Relaxed structures: Co7Ge3Si

In Co7Ge3Si, one Co atom in 21 (next to 6 Co, 2 Ge and 3 Si) was replaced by Fe, Ni or Cu. All runs used one cell of 33 atoms, in which the atoms and the lattice relaxed.

Co7Ge3Si (P3m1), spin-polarized, relaxed in r2SCAN:
{"group": "P3m1", "cell": {"a": 3.905, "c": 10.006}, "sites": [["Co", "1a", 0, 0, 0.5044], ["Co", "1b", "1/3", "2/3", 0.2286], ["Co", "1b", "1/3", "2/3", 0.7673], ["Co", "1c", "2/3", "1/3", 0.1168], ["Co", "1c", "2/3", "1/3", 0.3711], ["Co", "1c", "2/3", "1/3", 0.6337], ["Co", "1c", "2/3", "1/3", 0.8791], ["Ge", "1a", 0, 0, 0.2653], ["Ge", "1b", "1/3", "2/3", 0.5023], ["Ge", "1b", "1/3", "2/3", 0.9978], ["Si", "1a", 0, 0, 0.7337]]}

Fe substituting for Co (next to 6 Co, 2 Ge and 3 Si) in Co7Ge3Si (P3m1), 1 in 21, spin-polarized, relaxed in r2SCAN:
{"group": "P31m", "cell": {"a": 6.777, "c": 10.001}, "sites": [["Co", "1a", 0, 0, 0.2411], ["Co", "2b", "1/3", "2/3", 0.2315], ["Co", "2b", "1/3", "2/3", 0.7693], ["Co", "3c", 0, 0.3238, 0.8776], ["Co", "3c", 0, 0.3313, 0.6331], ["Co", "3c", 0, 0.3371, 0.1167], ["Co", "3c", 0, 0.3384, 0.372], ["Co", "3c", 0, 0.6676, 0.5023], ["Fe", "1a", 0, 0, 0.7754], ["Ge", "1a", 0, 0, 0.01], ["Ge", "1a", 0, 0, 0.4978], ["Ge", "2b", "1/3", "2/3", 0.4995], ["Ge", "2b", "1/3", "2/3", 0.9996], ["Ge", "3c", 0, 0.6686, 0.2603], ["Si", "3c", 0, 0.6583, 0.7299]]}

Fe substituting for Co (next to 6 Co, 2 Ge and 3 Si) in Co7Ge3Si (P3m1), 1 in 21, spin-polarized, relaxed in PBEsol:
{"group": "P31m", "cell": {"a": 6.737, "c": 9.776}, "sites": [["Co", "1a", 0, 0, 0.7561], ["Co", "2b", "1/3", "2/3", 0.2368], ["Co", "2b", "1/3", "2/3", 0.7604], ["Co", "3c", 0, 0.3325, 0.4964], ["Co", "3c", 0, 0.6646, 0.6265], ["Co", "3c", 0, 0.6653, 0.8819], ["Co", "3c", 0, 0.6676, 0.37], ["Co", "3c", 0, 0.6792, 0.1232], ["Fe", "1a", 0, 0, 0.2349], ["Ge", "1a", 0, 0, 0.5018], ["Ge", "1a", 0, 0, 0.9937], ["Ge", "2b", "1/3", "2/3", 0.0003], ["Ge", "2b", "1/3", "2/3", 0.5007], ["Ge", "3c", 0, 0.3331, 0.75], ["Si", "3c", 0, 0.3405, 0.2577]]}

Ni substituting for Co (next to 6 Co, 2 Ge and 3 Si) in Co7Ge3Si (P3m1), 1 in 21, spin-polarized, relaxed in PBEsol:
{"group": "P31m", "cell": {"a": 6.728, "c": 9.765}, "sites": [["Co", "1a", 0, 0, 0.7603], ["Co", "2b", "1/3", "2/3", 0.2403], ["Co", "2b", "1/3", "2/3", 0.7615], ["Co", "3c", 0, 0.3331, 0.4929], ["Co", "3c", 0, 0.6658, 0.6258], ["Co", "3c", 0, 0.6658, 0.3691], ["Co", "3c", 0, 0.6669, 0.8818], ["Co", "3c", 0, 0.6705, 0.1219], ["Ge", "1a", 0, 0, 0.0011], ["Ge", "1a", 0, 0, 0.5054], ["Ge", "2b", "1/3", "2/3", 0.0021], ["Ge", "2b", "1/3", "2/3", 0.5018], ["Ge", "3c", 0, 0.3333, 0.7479], ["Ni", "1a", 0, 0, 0.2455], ["Si", "3c", 0, 0.3349, 0.2527]]}

Cu substituting for Co (next to 6 Co, 2 Ge and 3 Si) in Co7Ge3Si (P3m1), 1 in 21, spin-polarized, relaxed in r2SCAN:
{"group": "P31m", "cell": {"a": 6.789, "c": 9.961}, "sites": [["Co", "1a", 0, 0, 0.2396], ["Co", "2b", "1/3", "2/3", 0.2314], ["Co", "2b", "1/3", "2/3", 0.7666], ["Co", "3c", 0, 0.3329, 0.5047], ["Co", "3c", 0, 0.6613, 0.373], ["Co", "3c", 0, 0.6647, 0.1169], ["Co", "3c", 0, 0.6676, 0.881], ["Co", "3c", 0, 0.6698, 0.6334], ["Cu", "1a", 0, 0, 0.763], ["Ge", "1a", 0, 0, 0.0053], ["Ge", "1a", 0, 0, 0.4903], ["Ge", "2b", "1/3", "2/3", 0.4996], ["Ge", "2b", "1/3", "2/3", 0.9981], ["Ge", "3c", 0, 0.3319, 0.2603], ["Si", "3c", 0, 0.3411, 0.7343]]}

Cu substituting for Co (next to 6 Co, 2 Ge and 3 Si) in Co7Ge3Si (P3m1), 1 in 21, spin-polarized, relaxed in PBEsol:
{"group": "P31m", "cell": {"a": 6.732, "c": 9.794}, "sites": [["Co", "1a", 0, 0, 0.2405], ["Co", "2b", "1/3", "2/3", 0.2378], ["Co", "2b", "1/3", "2/3", 0.7622], ["Co", "3c", 0, 0.3321, 0.5077], ["Co", "3c", 0, 0.6637, 0.3743], ["Co", "3c", 0, 0.6652, 0.6308], ["Co", "3c", 0, 0.6666, 0.1185], ["Co", "3c", 0, 0.6783, 0.8785], ["Cu", "1a", 0, 0, 0.7482], ["Ge", "1a", 0, 0, 0.0022], ["Ge", "1a", 0, 0, 0.4873], ["Ge", "2b", "1/3", "2/3", 0.4986], ["Ge", "2b", "1/3", "2/3", 0.998], ["Ge", "3c", 0, 0.3332, 0.2524], ["Si", "3c", 0, 0.3414, 0.7474]]}
